Relaxed structures from a DFT study of interstitial Ag in InAs (F-43m)

They can include metastable forms and reference structures, such as a clean host or a free molecule. Learned potentials proposed many of the starting structures, and made any amorphous part.

A periodic cell (AgAs27In27, charge +1), relaxed in r2SCAN+rVV10:
55
Lattice="9.1235 0 -9.1235 0 9.1235 -9.1235 9.1235 9.1235 0" pbc="T T T"
As 10.689 10.622 -16.744
As 13.707 13.663 -16.745
As 16.743 16.681 -16.749
As 10.66 7.581 -13.698
As 7.616 10.622 -13.675
As 13.711 10.623 -13.711
As 10.611 13.631 -13.74
As 16.744 13.663 -13.707
As 13.731 16.755 -13.731
In 6.151 6.073 -12.172
In 9.152 9.101 -12.175
In 12.183 12.099 -12.179
In 6.095 12.162 -12.172
Ag 12.194 15.161 -12.192
As 10.657 4.545 -10.66
As 13.694 7.58 -10.665
As 16.747 10.617 -10.686
As 7.623 7.602 -10.645
As 4.592 10.638 -10.643
As 10.65 10.623 -10.65
As 13.742 13.627 -10.608
As 7.615 13.659 -10.646
As 10.643 16.739 -10.637
In 9.105 0.025 -9.094
In 6.163 2.966 -9.077
In 3.061 6.065 -9.076
In 9.15 6.075 -9.148
In 6.103 9.117 -9.128
In 12.179 9.099 -9.149
In 9.139 12.148 -9.131
As 7.617 4.577 -7.616
As 4.589 7.598 -7.608
As 10.644 7.602 -7.625
As 7.615 10.635 -7.616
As 13.673 10.622 -7.617
As 10.648 13.658 -7.609
In 9.082 2.969 -6.156
In 6.15 0.03 -6.148
In 3.058 3.04 -6.085
In 0.025 6.068 -6.087
In 6.083 6.07 -6.079
In 12.176 6.073 -6.149
In 3.061 9.097 -6.081
In 9.132 9.119 -6.1
In 6.101 12.155 -6.098
As 4.574 4.544 -4.569
As 7.61 7.598 -4.59
As 10.643 10.64 -4.591
In 3.06 0.056 -3.057
In 0.024 3.038 -3.057
In 3.053 6.065 -3.055
In 9.083 6.071 -3.054
In 6.087 9.096 -3.058
In 3.062 3.04 -0.023
In 6.086 6.066 -0.027

A periodic cell (AgAs27In27, charge -1), relaxed in r2SCAN+rVV10:
55
Lattice="9.1235 0 -9.1235 0 9.1235 -9.1235 9.1235 9.1235 0" pbc="T T T"
As 13.7 13.67 -16.759
As 10.643 10.648 -16.731
As 16.74 16.725 -16.742
In 12.176 9.153 -15.199
In 15.2 18.212 -15.209
As 10.651 7.608 -13.698
As 7.574 10.643 -13.709
As 13.68 10.677 -13.681
Ag 13.674 13.645 -13.659
As 10.628 13.664 -13.67
As 16.74 13.688 -13.699
As 13.685 16.674 -13.69
In 12.155 6.101 -12.152
In 9.105 9.128 -12.225
In 15.201 9.152 -12.171
In 12.163 18.211 -12.176
In 6.159 6.137 -12.087
In 12.052 12.082 -12.04
As 10.641 4.55 -10.654
As 13.696 7.606 -10.65
As 4.542 10.643 -10.68
As 7.594 13.677 -10.663
As 7.651 7.646 -10.595
As 10.574 10.552 -10.569
As 16.726 10.653 -10.645
As 13.668 13.683 -10.627
As 10.635 16.725 -10.633
In 9.123 0.019 -9.129
In 9.123 6.035 -9.125
In 3.032 6.093 -9.111
In 6.026 9.135 -9.143
In 12.227 9.122 -9.092
In 9.128 12.221 -9.112
In 15.194 12.164 -9.129
As 7.659 10.569 -7.659
As 7.595 4.553 -7.605
As 4.556 7.61 -7.599
As 10.599 7.628 -7.647
As 13.705 10.649 -7.576
As 10.665 13.685 -7.583
In 12.096 6.117 -6.162
In 6.186 12.104 -6.182
In 9.122 3.04 -6.082
In 3.062 3.05 -6.065
In 0.011 6.091 -6.094
In 6.098 6.104 -6.09
In 9.153 9.13 -6.027
As 4.564 4.595 -4.561
As 7.602 7.61 -4.552
As 10.675 10.65 -4.545
In 6.07 3.049 -3.058
In 9.117 12.162 -3.057
In 9.121 6.091 -3.034
In 3.044 3.036 -0.009
In 6.099 6.09 -0.015

A periodic cell (AgAs27In27, atomic moments summing to 0.7 μB), relaxed in r2SCAN+rVV10:
55
Lattice="9.1235 0 -9.1235 0 9.1235 -9.1235 9.1235 9.1235 0" pbc="T T T"
As 10.642 10.646 -16.735
As 13.69 13.673 -16.75
As 16.735 16.724 -16.737
In 12.173 9.152 -15.203
In 15.205 18.216 -15.207
As 10.655 7.607 -13.699
As 7.577 10.644 -13.703
As 13.679 10.685 -13.68
Ag 13.675 13.647 -13.658
As 10.636 13.667 -13.68
As 16.736 13.688 -13.692
As 13.685 16.676 -13.69
In 12.16 6.099 -12.157
In 9.113 9.127 -12.222
In 15.205 9.151 -12.168
In 12.164 18.213 -12.172
In 6.172 6.15 -12.077
In 12.048 12.081 -12.038
As 10.647 4.55 -10.659
As 13.698 7.604 -10.653
As 4.546 10.642 -10.678
As 7.595 13.682 -10.662
As 7.657 7.653 -10.588
As 10.575 10.557 -10.568
As 16.729 10.65 -10.644
As 13.678 13.682 -10.636
As 10.636 16.725 -10.637
In 9.122 0.012 -9.127
In 9.123 6.03 -9.127
In 3.034 6.093 -9.117
In 6.027 9.133 -9.134
In 12.225 9.118 -9.099
In 9.122 12.216 -9.114
In 15.203 12.157 -9.124
As 10.59 7.636 -7.655
As 7.657 10.573 -7.657
As 7.593 4.552 -7.599
As 4.553 7.606 -7.596
As 13.701 10.647 -7.577
As 10.66 13.687 -7.59
In 12.085 6.132 -6.171
In 6.186 12.101 -6.183
In 9.121 3.033 -6.087
In 3.057 3.052 -6.069
In 0.01 6.093 -6.092
In 6.093 6.101 -6.087
In 9.142 9.128 -6.029
As 4.562 4.589 -4.563
As 7.598 7.607 -4.551
As 10.671 10.647 -4.55
In 6.071 3.052 -3.056
In 9.122 12.156 -3.051
In 9.125 6.091 -3.036
In 3.04 3.031 -0.013
In 6.098 6.09 -0.009

A periodic cell (AgAs64In64, charge +1), relaxed in r2SCAN+rVV10:
129
Lattice="-12.1647 0 12.1647 0 12.1647 12.1647 -12.1647 12.1647 0" pbc="T T T"
In -3.038 3.038 0.005
In -0.053 0.056 0.053
In -6.015 6.017 0.065
In -9.119 9.124 0.071
In -3.039 0.004 3.039
In -6.077 3.039 3.043
In -0.005 3.038 3.038
In -3.041 6.076 3.041
In -9.121 6.085 3.052
In -12.164 9.127 3.052
In -6.083 9.124 3.054
In -9.124 12.166 3.054
As -4.561 4.561 4.562
As -7.602 7.604 4.566
As -10.643 10.645 4.566
As -13.686 13.686 4.561
In -6.022 0.062 6.022
In -0.065 6.019 6.015
In -3.042 3.04 6.078
In -9.123 3.055 6.082
In -12.165 6.086 6.083
In -6.081 6.082 6.081
In -15.197 9.127 6.085
In -9.123 9.124 6.086
In -3.053 9.124 6.083
In -12.166 12.166 6.082
In -6.084 12.166 6.084
In -9.126 15.197 6.085
As -7.603 4.567 7.603
As -10.645 7.604 7.603
As -4.565 7.604 7.603
As -13.682 10.646 7.604
As -7.602 10.646 7.603
As -16.718 13.695 7.617
As -10.644 13.682 7.604
As -13.695 16.717 7.614
In -9.122 0.076 9.122
In -12.166 3.056 9.124
In -6.082 3.056 9.123
In -15.197 6.086 9.126
In -9.124 6.087 9.124
In -3.05 6.085 9.122
In -18.18 9.13 9.129
In -12.162 9.125 9.124
In -6.086 9.124 9.124
In -0.069 9.126 9.12
In -15.194 12.167 9.123
In -9.124 12.162 9.124
In -3.054 12.166 9.124
In -12.164 15.197 9.122
In -6.085 15.197 9.126
In -9.125 18.182 9.125
As -10.644 4.567 10.645
As -13.682 7.605 10.645
As -7.602 7.604 10.645
As -10.645 10.645 10.645
As -4.565 10.645 10.644
As -13.685 13.688 10.646
As -7.603 13.683 10.645
As -16.725 16.73 10.646
As -16.713 10.662 10.661
As -19.753 13.703 10.659
As -10.656 16.716 10.657
As -13.696 19.758 10.656
In -9.124 3.056 12.166
In -12.166 6.082 12.166
In -6.082 6.086 12.165
In -15.194 9.124 12.165
In -9.124 9.124 12.161
In -3.051 9.127 12.164
In -18.241 12.175 12.173
In -12.164 12.166 12.163
In -6.081 12.166 12.165
In -15.206 15.209 12.164
In -9.122 15.197 12.164
In -12.169 18.245 12.17
As -13.685 4.561 13.686
As -16.715 7.617 13.697
As -10.645 7.604 13.682
As -13.686 10.649 13.685
As -7.604 10.646 13.682
As -19.753 10.66 13.7
As -22.795 13.693 13.693
As -16.723 13.693 13.69
As -10.647 13.688 13.684
As -4.561 13.685 13.686
As -19.766 16.731 13.687
As -13.687 16.728 13.688
As -7.614 16.716 13.696
As -16.727 19.77 13.686
As -10.655 19.757 13.698
As -13.691 22.798 13.692
In -9.126 6.086 15.197
In -12.165 9.125 15.193
In -6.084 9.128 15.196
In -15.207 12.166 15.206
In -9.123 12.167 15.193
In -18.249 15.21 15.208
In -12.164 15.209 15.205
In -15.207 18.251 15.207
As -13.696 7.617 16.716
As -16.726 10.648 16.727
As -10.661 10.662 16.712
As -19.766 13.688 16.728
As -13.69 13.693 16.723
As -7.617 13.695 16.718
As -22.797 16.715 16.715
As -16.726 16.729 16.727
As -10.646 16.73 16.726
As -19.758 19.76 16.717
As -13.686 19.77 16.727
As -16.717 22.798 16.717
In -9.129 9.13 18.179
In -12.173 12.176 18.241
In -15.208 15.21 18.249
In -18.245 18.247 18.244
As -22.858 19.725 19.72
As -19.729 22.857 19.728
As -13.699 10.66 19.753
As -16.728 13.688 19.766
As -10.659 13.702 19.754
As -19.757 16.717 19.757
As -13.687 16.731 19.766
As -16.717 19.76 19.759
Ag -21.277 21.261 21.278
As -13.692 13.693 22.795
As -16.714 16.715 22.798
As -22.841 22.848 22.843
As -19.719 19.724 22.86

A periodic cell (AgAs27In27, charge +1), relaxed in r2SCAN+rVV10:
55
Lattice="9.1235 0 -9.1235 0 9.1235 -9.1235 9.1235 9.1235 0" pbc="T T T"
In 12.069 12.125 -18.162
As 10.577 10.569 -16.685
As 13.657 13.651 -16.73
As 16.671 16.712 -16.724
In 9.069 12.101 -15.169
In 15.162 12.14 -15.204
In 12.091 15.107 -15.195
As 16.817 13.629 -13.814
As 10.63 7.585 -13.663
As 7.547 10.586 -13.651
As 13.676 10.605 -13.686
As 10.591 13.613 -13.658
As 13.594 16.697 -13.71
In 15.284 15.029 -12.305
In 12.151 12.115 -12.165
In 9.095 15.171 -12.154
In 9.102 3.053 -12.136
In 12.153 6.075 -12.146
In 9.094 9.094 -12.143
In 6.054 12.138 -12.146
Ag 5.08 8.149 -11.174
As 16.705 10.628 -10.661
As 13.705 13.653 -10.705
As 10.599 16.752 -10.685
As 10.639 4.538 -10.625
As 7.62 7.532 -10.609
As 13.676 7.585 -10.64
As 10.634 10.601 -10.646
As 4.518 10.656 -10.591
As 7.571 13.662 -10.638
In 3.121 6.168 -9.219
In 9.19 12.216 -9.163
In 9.107 5.986 -9.051
In 15.179 6.058 -9.119
In 12.153 9.095 -9.12
In 18.188 9.098 -9.126
In 15.181 12.133 -9.137
In 6.22 9.223 -8.937
As 10.716 13.768 -7.697
As 7.554 4.49 -7.569
As 4.603 7.62 -7.588
As 10.638 7.555 -7.606
As 13.664 10.617 -7.614
As 7.734 10.741 -7.528
In 3.068 3.108 -6.157
In 0.057 6.127 -6.161
In 6.063 6.05 -6.061
In 9.126 9.047 -6.072
In 3.03 9.088 -6.065
In 15.155 9.104 -6.065
As 10.556 10.761 -4.695
As 7.588 7.568 -4.556
As 4.543 4.547 -4.538
In 11.945 9.268 -3.132
In 6.075 9.097 -3.043

A periodic cell (AgAs27In27, charge +1), relaxed in r2SCAN+rVV10:
55
Lattice="9.1235 0 -9.1235 0 9.1235 -9.1235 9.1235 9.1235 0" pbc="T T T"
In 18.235 18.225 -18.235
As 10.627 10.61 -16.714
As 13.694 13.662 -16.717
As 16.714 16.709 -16.716
In 9.111 12.131 -15.194
In 12.168 15.166 -15.195
In 15.191 18.223 -15.194
As 10.626 7.585 -13.697
As 7.58 10.62 -13.679
As 13.693 10.599 -13.695
As 10.653 13.632 -13.69
As 16.71 13.665 -13.694
As 13.673 16.697 -13.681
In 9.114 9.106 -12.175
In 12.173 12.114 -12.175
In 6.104 12.152 -12.152
In 9.148 15.141 -12.164
In 15.187 15.169 -12.168
In 12.144 18.167 -12.152
In 9.068 3.084 -12.095
In 12.088 6.125 -12.088
As 7.54 7.623 -10.658
As 10.655 10.594 -10.658
As 4.416 10.738 -10.707
As 13.684 13.632 -10.656
As 10.56 4.613 -10.569
As 13.7 7.584 -10.633
As 16.712 10.609 -10.631
As 7.602 13.661 -10.629
As 10.621 16.684 -10.627
In 5.94 9.249 -9.291
In 9.157 12.131 -9.157
In 12.086 3.09 -9.067
In 9.052 6.129 -9.058
In 12.179 9.103 -9.12
In 15.193 12.129 -9.115
In 12.156 15.139 -9.15
In 6.084 15.186 -9.11
As 4.542 7.56 -7.625
As 10.66 7.615 -7.556
As 7.612 10.625 -7.62
As 13.675 10.62 -7.585
As 10.624 13.659 -7.602
As 7.544 4.531 -7.549
Ag 7.26 7.896 -7.282
In 3.044 9.097 -6.085
In 6.079 12.127 -6.078
In 12.151 12.15 -6.104
In 9.108 15.186 -6.081
In 9.29 9.236 -5.96
In 5.934 5.9 -5.936
As 7.623 7.559 -4.556
As 4.431 4.487 -4.436
As 10.696 10.73 -4.431
In 6.09 9.096 -3.05

A periodic cell (AgAs27In27, charge +1), relaxed in r2SCAN+rVV10:
55
Lattice="9.1235 0 -9.1235 0 9.1235 -9.1235 9.1235 9.1235 0" pbc="T T T"
As 10.614 10.638 -16.755
As 13.685 13.655 -16.748
As 16.717 16.699 -16.749
In 12.17 15.17 -15.233
In 15.198 18.209 -15.231
As 10.613 7.607 -13.669
As 7.597 10.615 -13.706
As 13.691 10.638 -13.681
As 10.64 13.639 -13.707
As 16.724 13.667 -13.698
As 13.66 16.708 -13.708
Ag 10.55 10.655 -13.63
In 6.082 12.152 -12.176
In 9.115 15.168 -12.177
In 15.189 15.19 -12.222
In 12.275 12.246 -12.074
In 8.982 9 -12.033
As 10.636 4.545 -10.663
As 13.691 7.577 -10.652
As 4.545 10.627 -10.672
As 10.646 10.616 -10.655
As 16.726 10.622 -10.669
As 7.598 13.659 -10.657
As 10.628 16.709 -10.676
As 7.503 7.516 -10.567
As 13.734 13.736 -10.576
In 9.157 6.065 -9.127
In 12.172 9.084 -9.131
In 6.04 9.155 -9.106
In 15.194 12.089 -9.137
In 9.118 12.152 -9.137
In 6.08 15.177 -9.138
In 12.101 15.205 -9.119
As 7.505 4.612 -7.678
As 4.558 7.559 -7.629
As 10.642 7.583 -7.602
As 7.606 10.625 -7.612
As 13.668 10.614 -7.605
As 10.626 13.663 -7.6
In 9.006 3.13 -6.218
In 3.088 9.069 -6.151
In 9.121 9.11 -6.091
In 6.088 12.155 -6.101
In 12.16 12.153 -6.091
In 9.112 15.202 -6.092
In 6.053 6.086 -6.044
As 4.545 4.54 -4.563
As 7.611 7.583 -4.57
As 10.635 10.633 -4.578
In 12.15 9.111 -3.062
In 9.12 12.154 -3.056
In 3.039 6.077 -3.044
In 6.084 9.091 -3.047
In 3.04 3.032 -0.024
In 9.104 9.091 -0.024

A periodic cell (AgAs27In27, charge +1), relaxed in HSE06:
55
Lattice="9.1235 0 -9.1235 0 9.1235 -9.1235 9.1235 9.1235 0" pbc="T T T"
As 10.683 10.622 -16.742
As 13.708 13.662 -16.747
As 16.745 16.69 -16.746
As 10.66 7.581 -13.697
As 7.619 10.624 -13.679
As 13.711 10.622 -13.709
As 10.614 13.627 -13.744
As 16.745 13.662 -13.707
As 13.734 16.752 -13.734
In 6.163 6.073 -12.172
In 9.151 9.1 -12.178
In 12.18 12.086 -12.176
In 6.094 12.16 -12.176
Ag 12.192 15.159 -12.191
As 10.659 4.546 -10.66
As 13.696 7.581 -10.662
As 16.744 10.62 -10.681
As 7.629 7.604 -10.642
As 4.591 10.642 -10.643
As 10.647 10.619 -10.646
As 13.745 13.626 -10.611
As 7.611 13.66 -10.646
As 10.636 16.741 -10.631
In 9.101 0.028 -9.095
In 6.16 2.967 -9.081
In 3.063 6.066 -9.069
In 9.149 6.07 -9.147
In 6.102 9.117 -9.129
In 12.181 9.099 -9.149
In 9.137 12.149 -9.132
As 7.617 4.569 -7.616
As 4.591 7.601 -7.604
As 10.643 7.604 -7.629
As 7.617 10.634 -7.616
As 13.68 10.623 -7.618
As 10.649 13.66 -7.607
In 9.085 2.969 -6.155
In 12.175 6.074 -6.162
In 6.149 0.031 -6.147
In 3.058 3.036 -6.088
In 0.021 6.068 -6.087
In 6.086 6.069 -6.082
In 3.058 9.1 -6.081
In 9.133 9.119 -6.1
In 6.1 12.152 -6.099
As 4.574 4.544 -4.572
As 7.607 7.601 -4.589
As 10.645 10.642 -4.588
In 3.06 0.059 -3.056
In 0.021 3.037 -3.055
In 3.054 6.064 -3.055
In 9.074 6.069 -3.058
In 6.085 9.099 -3.055
In 3.058 3.039 -0.02
In 6.088 6.068 -0.022

A periodic cell (AgAs27In27, net moment 1 μB), relaxed in HSE06:
55
Lattice="9.1235 0 -9.1235 0 9.1235 -9.1235 9.1235 9.1235 0" pbc="T T T"
As 10.668 10.631 -16.751
As 13.705 13.661 -16.751
As 16.749 16.703 -16.74
As 13.757 16.751 -13.751
As 10.657 7.588 -13.701
As 7.61 10.632 -13.696
As 13.71 10.618 -13.707
As 10.608 13.618 -13.749
As 16.751 13.662 -13.703
In 6.137 6.071 -12.18
In 9.138 9.114 -12.189
In 12.184 12.101 -12.171
In 6.091 12.152 -12.178
Ag 12.191 15.167 -12.186
In 12.182 18.229 -12.182
As 10.661 4.552 -10.662
As 7.624 7.601 -10.653
As 13.703 7.586 -10.655
As 4.573 10.628 -10.663
As 16.752 10.634 -10.667
As 7.606 13.659 -10.65
As 10.648 10.616 -10.646
As 13.756 13.622 -10.602
As 10.617 16.744 -10.608
In 9.088 0.012 -9.097
In 6.144 2.971 -9.093
In 3.055 6.068 -9.098
In 9.145 6.075 -9.146
In 6.094 9.119 -9.139
In 12.192 9.111 -9.135
In 3.058 12.155 -9.147
In 9.139 12.154 -9.13
In 6.104 15.199 -9.131
As 7.615 4.572 -7.619
As 4.582 7.599 -7.609
As 10.652 7.598 -7.625
As 7.617 10.628 -7.614
As 13.691 10.635 -7.609
As 10.655 13.662 -7.604
In 6.146 0.015 -6.157
In 9.091 2.977 -6.15
In 6.089 6.074 -6.087
In 12.185 6.073 -6.137
In 3.048 9.114 -6.095
In 9.143 9.117 -6.091
In 6.1 12.155 -6.095
In 12.178 12.151 -6.087
In 9.136 15.195 -6.096
As 4.574 4.55 -4.572
As 7.611 7.597 -4.58
As 10.664 10.626 -4.57
In 3.057 6.077 -3.054
In 9.147 12.153 -3.058
In 9.098 6.069 -3.049
In 6.101 9.113 -3.042

A periodic cell (AgAs27In27, charge -1), relaxed in HSE06:
55
Lattice="9.1235 0 -9.1235 0 9.1235 -9.1235 9.1235 9.1235 0" pbc="T T T"
As 13.701 13.671 -16.769
As 10.643 10.65 -16.733
As 16.74 16.727 -16.74
In 12.171 9.146 -15.202
In 15.203 18.22 -15.211
As 10.645 7.613 -13.694
As 7.58 10.643 -13.704
As 13.681 10.66 -13.681
Ag 13.675 13.638 -13.659
As 10.617 13.666 -13.669
As 16.753 13.687 -13.701
As 13.685 16.692 -13.69
In 12.159 6.104 -12.159
In 9.104 9.128 -12.215
In 15.204 9.143 -12.168
In 12.162 18.219 -12.175
In 6.155 6.134 -12.092
In 12.052 12.081 -12.042
As 10.643 4.562 -10.655
As 4.546 10.641 -10.671
As 7.597 13.678 -10.658
As 7.641 7.636 -10.604
As 13.693 7.609 -10.646
As 10.581 10.563 -10.575
As 16.727 10.655 -10.646
As 13.668 13.681 -10.615
As 10.636 16.729 -10.633
In 9.12 0.017 -9.13
In 9.123 6.043 -9.125
In 3.03 6.092 -9.111
In 6.035 9.133 -9.142
In 12.217 9.12 -9.094
In 9.127 12.214 -9.112
In 15.197 12.162 -9.125
As 7.657 10.576 -7.653
As 7.596 4.561 -7.603
As 4.557 7.613 -7.604
As 10.607 7.622 -7.638
As 13.701 10.647 -7.581
As 10.662 13.685 -7.587
In 12.099 6.117 -6.16
In 6.186 12.101 -6.183
In 3.056 3.045 -6.07
In 9.12 3.038 -6.083
In 0.014 6.091 -6.095
In 6.092 6.107 -6.087
In 9.15 9.127 -6.034
As 4.566 4.585 -4.561
As 7.606 7.61 -4.553
As 10.668 10.648 -4.549
In 6.074 3.043 -3.052
In 9.121 12.163 -3.057
In 9.119 6.091 -3.032
In 3.042 3.038 -0.013
In 6.099 6.091 -0.016

A periodic cell (AgAs27In27, net moment 1 μB), relaxed in HSE06:
55
Lattice="9.1235 0 -9.1235 0 9.1235 -9.1235 9.1235 9.1235 0" pbc="T T T"
As 13.691 13.675 -16.755
As 10.64 10.646 -16.736
As 16.736 16.725 -16.736
In 12.166 9.144 -15.207
In 15.207 18.224 -15.211
As 10.648 7.61 -13.694
As 7.584 10.644 -13.7
As 13.681 10.665 -13.681
Ag 13.675 13.646 -13.658
As 10.628 13.67 -13.678
As 16.745 13.687 -13.693
As 13.685 16.694 -13.689
In 12.164 6.099 -12.164
In 9.111 9.127 -12.213
In 15.208 9.142 -12.163
In 12.161 18.223 -12.17
In 6.171 6.152 -12.079
In 12.05 12.076 -12.041
As 10.648 4.559 -10.658
As 4.55 10.643 -10.668
As 7.597 13.681 -10.656
As 7.652 7.646 -10.593
As 13.693 7.606 -10.649
As 10.581 10.567 -10.576
As 16.731 10.65 -10.643
As 13.678 13.683 -10.627
As 10.639 16.726 -10.638
In 9.122 0.007 -9.129
In 9.124 6.034 -9.125
In 3.032 6.091 -9.116
In 6.035 9.131 -9.135
In 12.216 9.12 -9.102
In 9.124 12.21 -9.114
In 15.204 12.157 -9.123
As 7.654 10.58 -7.653
As 7.593 4.558 -7.599
As 4.556 7.609 -7.601
As 10.596 7.634 -7.649
As 13.697 10.646 -7.583
As 10.658 13.685 -7.591
In 12.085 6.138 -6.171
In 6.187 12.096 -6.184
In 3.052 3.047 -6.074
In 9.12 3.033 -6.089
In 0.011 6.091 -6.093
In 6.088 6.1 -6.085
In 9.14 9.126 -6.036
As 4.564 4.578 -4.563
As 7.601 7.607 -4.554
As 10.665 10.647 -4.554
In 6.077 3.045 -3.051
In 9.122 6.09 -3.033
In 9.125 12.157 -3.049
In 3.038 3.033 -0.013
In 6.097 6.091 -0.011

A periodic cell (AgAs27In27, charge +1), relaxed in DD-RSH-CAM:
55
Lattice="9.1235 0 -9.1235 0 9.1235 -9.1235 9.1235 9.1235 0" pbc="T T T"
As 10.684 10.622 -16.742
As 13.709 13.662 -16.747
As 16.745 16.689 -16.746
As 10.66 7.581 -13.697
As 7.619 10.624 -13.679
As 13.712 10.622 -13.71
As 10.612 13.625 -13.746
As 16.746 13.661 -13.708
As 13.736 16.754 -13.736
In 6.165 6.073 -12.171
In 9.151 9.1 -12.178
In 12.18 12.084 -12.176
In 6.094 12.16 -12.176
Ag 12.192 15.16 -12.191
As 10.659 4.546 -10.66
As 13.696 7.581 -10.663
As 16.744 10.619 -10.681
As 7.63 7.605 -10.642
As 4.591 10.643 -10.643
As 10.646 10.619 -10.646
As 13.748 13.624 -10.609
As 7.611 13.659 -10.646
As 10.633 16.743 -10.629
In 9.101 0.028 -9.095
In 6.16 2.966 -9.081
In 3.063 6.066 -9.067
In 9.15 6.07 -9.147
In 6.103 9.118 -9.129
In 12.181 9.099 -9.15
In 9.137 12.148 -9.132
As 7.617 4.571 -7.616
As 4.591 7.601 -7.603
As 10.643 7.605 -7.63
As 7.617 10.634 -7.616
As 13.68 10.623 -7.618
As 10.648 13.659 -7.606
In 9.084 2.968 -6.156
In 12.174 6.074 -6.163
In 6.15 0.031 -6.147
In 3.058 3.036 -6.088
In 0.021 6.068 -6.087
In 6.086 6.068 -6.082
In 3.058 9.099 -6.081
In 9.133 9.119 -6.1
In 6.101 12.152 -6.099
As 4.574 4.544 -4.572
As 7.607 7.602 -4.59
As 10.644 10.643 -4.589
In 3.06 0.061 -3.056
In 0.02 3.037 -3.055
In 3.054 6.064 -3.055
In 9.073 6.069 -3.058
In 6.085 9.099 -3.055
In 3.058 3.039 -0.02
In 6.088 6.068 -0.023

A periodic cell (AgAs27In27, net moment 1 μB), relaxed in DD-RSH-CAM:
55
Lattice="9.1235 0 -9.1235 0 9.1235 -9.1235 9.1235 9.1235 0" pbc="T T T"
As 10.67 10.631 -16.751
As 13.706 13.66 -16.752
As 16.749 16.702 -16.739
As 10.607 13.615 -13.751
As 13.758 16.752 -13.753
As 10.657 7.589 -13.701
As 7.61 10.633 -13.695
As 13.711 10.617 -13.707
As 16.752 13.661 -13.703
In 6.14 6.07 -12.18
In 9.138 9.113 -12.189
In 12.184 12.097 -12.171
In 6.09 12.152 -12.178
Ag 12.191 15.167 -12.186
In 12.182 18.232 -12.182
As 10.661 4.553 -10.662
As 7.625 7.603 -10.652
As 13.703 7.586 -10.656
As 4.573 10.628 -10.662
As 16.753 10.635 -10.668
As 10.648 10.615 -10.645
As 13.758 13.62 -10.6
As 7.606 13.658 -10.649
As 10.615 16.745 -10.606
In 9.088 0.014 -9.096
In 6.146 2.969 -9.091
In 3.056 6.067 -9.095
In 9.145 6.075 -9.147
In 6.095 9.119 -9.138
In 12.192 9.111 -9.135
In 9.139 12.153 -9.13
In 6.103 15.199 -9.131
As 7.615 4.575 -7.619
As 4.582 7.601 -7.608
As 10.651 7.599 -7.626
As 7.618 10.628 -7.614
As 13.69 10.636 -7.609
As 10.655 13.661 -7.603
In 6.146 0.017 -6.157
In 9.088 2.976 -6.152
In 6.088 6.074 -6.086
In 12.184 6.072 -6.14
In 3.048 9.113 -6.095
In 9.143 9.117 -6.091
In 6.1 12.154 -6.095
In 12.178 12.152 -6.086
In 9.137 15.195 -6.095
As 4.574 4.55 -4.572
As 7.61 7.598 -4.581
As 10.663 10.627 -4.571
In 3.057 6.076 -3.055
In 9.148 12.153 -3.057
In 9.095 6.069 -3.05
In 6.101 9.113 -3.042
In 3.057 3.032 -0.025

A periodic cell (AgAs27In27, charge -1), relaxed in DD-RSH-CAM:
55
Lattice="9.1235 0 -9.1235 0 9.1235 -9.1235 9.1235 9.1235 0" pbc="T T T"
As 13.702 13.671 -16.766
As 10.644 10.65 -16.732
As 16.74 16.727 -16.74
In 12.173 9.144 -15.201
In 15.202 18.219 -15.21
As 10.646 7.613 -13.694
As 7.579 10.644 -13.705
As 13.681 10.662 -13.681
Ag 13.675 13.638 -13.66
As 10.62 13.665 -13.669
As 16.75 13.687 -13.702
As 13.685 16.689 -13.691
In 12.159 6.104 -12.159
In 9.102 9.128 -12.218
In 15.202 9.141 -12.17
In 12.163 18.218 -12.176
In 6.159 6.138 -12.088
In 12.048 12.075 -12.039
As 10.642 4.562 -10.654
As 4.544 10.642 -10.672
As 7.596 13.678 -10.66
As 7.646 7.642 -10.6
As 13.692 7.609 -10.646
As 10.575 10.557 -10.569
As 16.726 10.656 -10.647
As 13.667 13.682 -10.618
As 10.636 16.729 -10.633
In 9.12 0.018 -9.13
In 9.123 6.042 -9.125
In 3.031 6.092 -9.11
In 6.033 9.133 -9.143
In 12.219 9.12 -9.092
In 9.127 12.216 -9.112
In 15.196 12.163 -9.126
As 7.662 10.571 -7.658
As 7.596 4.561 -7.603
As 4.558 7.614 -7.603
As 10.603 7.627 -7.642
As 13.703 10.648 -7.58
As 10.664 13.685 -7.585
In 12.095 6.119 -6.163
In 6.189 12.095 -6.186
In 3.058 3.045 -6.068
In 9.12 3.039 -6.083
In 0.014 6.09 -6.093
In 6.093 6.107 -6.087
In 9.151 9.126 -6.032
As 4.566 4.588 -4.561
As 7.606 7.61 -4.553
As 10.669 10.649 -4.548
In 6.072 3.043 -3.054
In 9.12 12.164 -3.058
In 9.119 6.09 -3.033
In 3.042 3.039 -0.013
In 6.098 6.091 -0.016

A periodic cell (AgAs27In27, net moment 1 μB), relaxed in DD-RSH-CAM:
55
Lattice="9.1235 0 -9.1235 0 9.1235 -9.1235 9.1235 9.1235 0" pbc="T T T"
As 13.692 13.675 -16.752
As 10.641 10.646 -16.735
As 16.736 16.725 -16.735
In 12.168 9.144 -15.206
In 15.206 18.223 -15.21
As 10.649 7.61 -13.694
As 7.583 10.645 -13.701
As 13.681 10.668 -13.681
Ag 13.676 13.647 -13.659
As 10.631 13.67 -13.678
As 16.742 13.687 -13.693
As 13.685 16.692 -13.689
In 12.163 6.1 -12.163
In 9.111 9.127 -12.216
In 15.206 9.142 -12.165
In 12.162 18.222 -12.171
In 6.175 6.156 -12.075
In 12.047 12.072 -12.038
As 10.648 4.559 -10.658
As 4.549 10.643 -10.67
As 7.596 13.681 -10.657
As 13.694 7.606 -10.649
As 7.657 7.651 -10.588
As 10.577 10.562 -10.57
As 16.729 10.651 -10.644
As 13.677 13.683 -10.629
As 10.639 16.726 -10.638
In 9.122 0.008 -9.129
In 9.124 6.032 -9.125
In 3.033 6.09 -9.116
In 6.033 9.132 -9.135
In 12.219 9.12 -9.101
In 9.124 12.211 -9.114
In 15.203 12.158 -9.123
As 10.592 7.639 -7.654
As 7.659 10.575 -7.658
As 7.593 4.558 -7.599
As 4.556 7.609 -7.6
As 13.699 10.647 -7.582
As 10.659 13.686 -7.59
In 12.081 6.141 -6.175
In 6.19 12.091 -6.187
In 3.053 3.047 -6.073
In 9.12 3.034 -6.088
In 0.011 6.09 -6.092
In 6.088 6.101 -6.085
In 9.141 9.126 -6.034
As 4.564 4.58 -4.562
As 7.601 7.607 -4.554
As 10.666 10.648 -4.553
In 6.075 3.045 -3.052
In 9.122 6.089 -3.035
In 9.124 12.158 -3.05
In 3.038 3.034 -0.012
In 6.096 6.09 -0.01
